Relaxed structures: HfCl4

A uniaxial stress strained HfCl4 along [001]. Positive strain is tensile. The atoms and the rest of the lattice relaxed, so that the only stress is the imposed one.

HfCl4 (P2/c), -1% uniaxial strain along [001], relaxed in PBE+D3(BJ) (VASP):
{"group": "P2/c", "cell": {"a": 6.293, "b": 7.424, "c": 6.113, "beta": 108.09}, "sites": [["Cl", "4g", 0.2457, 0.1372, 0.0189], ["Cl", "4g", 0.2712, 0.3927, 0.5067], ["Hf", "2f", 0.5, 0.3358, 0.25]]}

HfCl4 (P2/c), -2% uniaxial strain along [001], relaxed in PBE+D3(BJ) (VASP):
{"group": "P2/c", "cell": {"a": 6.274, "b": 7.471, "c": 6.052, "beta": 107.46}, "sites": [["Cl", "4g", 0.2464, 0.138, 0.0187], ["Cl", "4g", 0.2703, 0.3938, 0.5095], ["Hf", "2f", 0.5, 0.3353, 0.25]]}

HfCl4 (P2/c), -3% uniaxial strain along [001], relaxed in PBE+D3(BJ) (VASP):
{"group": "P2/c", "cell": {"a": 6.225, "b": 7.523, "c": 5.991, "beta": 105.79}, "sites": [["Cl", "4g", 0.2471, 0.139, 0.0235], ["Cl", "4g", 0.2696, 0.395, 0.517], ["Hf", "2f", 0.5, 0.3347, 0.25]]}

HfCl4 (P2/c), -3% uniaxial strain along [001], other dimensions held, relaxed in PBE+D3(BJ) (VASP):
{"group": "P2/c", "cell": {"a": 6.288, "b": 7.387, "c": 5.99, "beta": 108.01}, "sites": [["Cl", "4g", 0.2457, 0.1344, 0.0131], ["Cl", "4g", 0.2691, 0.3927, 0.5078], ["Hf", "2f", 0.5, 0.333, 0.25]]}
